Crystal record: Rb2Na2Pb4Sb3As (Cm)

This crystal was derived from RbNaPb2As2 (P3m1) by replacing 75% of the As by Sb in an ordered pattern.

PBEsol: plane-wave DFT (our DFT code), gave the structure
HSE06: hybrid DFT (our DFT code), relaxed for itself
PET-MAD-S 1.6: machine-learned potential, relaxed for itself

Computing times, on virtual CPUs of a shared AMD EPYC server
Method | k-points | One run
PBEsol (our DFT code) | 6×6×6 | 4.2 min on 2 CPUs
r2SCAN (our DFT code) | 6×6×6 | 2.4 min on 4 CPUs
r2SCAN-L (VASP) | 6×6×6 | not given
HSE06 (our DFT code) | 4×4×4 | 3.3 min on 8 CPUs
PET-MAD-S 1.6 | n/a | under 1 s on 1 CPU
One run is the wall time to compute the 12-atom cell from scratch, at fixed geometry with those k-points, plus any analysis of its bands, orbitals and charges, which differs between methods. Semilocal runs correct the energies, forces and stresses of HSE06 (our DFT code) for a coarse k-mesh, and a single run's time leaves them out.

Spin-orbit coupling is left out of the properties listed below, though the crystal holds Pb and Sb. The HSE06 k-mesh is coarse, which can put its gap about 0.1 eV off.

Band gap (eV): PBEsol gives 0.20, HSE06 gives 0.58
Formation energy (eV/atom): PBEsol gives −0.237, HSE06 gives −0.314, PET-MAD-S 1.6 gives −0.407
Volume per atom (Å³): PBEsol gives 34.61, HSE06 gives 35.81, PET-MAD-S 1.6 gives 35.41
Bulk modulus (GPa): PBEsol gives 21, PET-MAD-S 1.6 gives 22
Harmonic-mean hole mass (m_e): HSE06 gives 0.37
Shear modulus (GPa): PBEsol gives 11, PET-MAD-S 1.6 gives 12

At 0 K, PBEsol finds no imaginary vibration at the zone centre. Its PBEsol energy of mixing from RbNaPb2As2 and RbNaPb2Sb2 in the P3m1 structure is +3 meV/atom.

The crystal is monoclinic (Cm). Its primitive cell in extended XYZ format, in Å:
12
Lattice="-4.4825 0 0 0 7.7393 -0.004 2.2413 -3.8637 -11.9704" pbc="T T T"
Na -2.241 -1.29 -6.255
Na 0 2.577 -6.162
Sb -2.241 3.873 -4.329
Sb 0 -0.01 -4.381
Sb -2.241 -1.265 -9.666
As 0 2.577 -9.766
Rb -2.241 3.823 -11.948
Rb -2.241 3.927 -0.055
Pb 0 5.014 -8.33
Pb -2.241 1.46 -8.383
Pb 0 5.175 -2.863
Pb -2.241 1.263 -2.873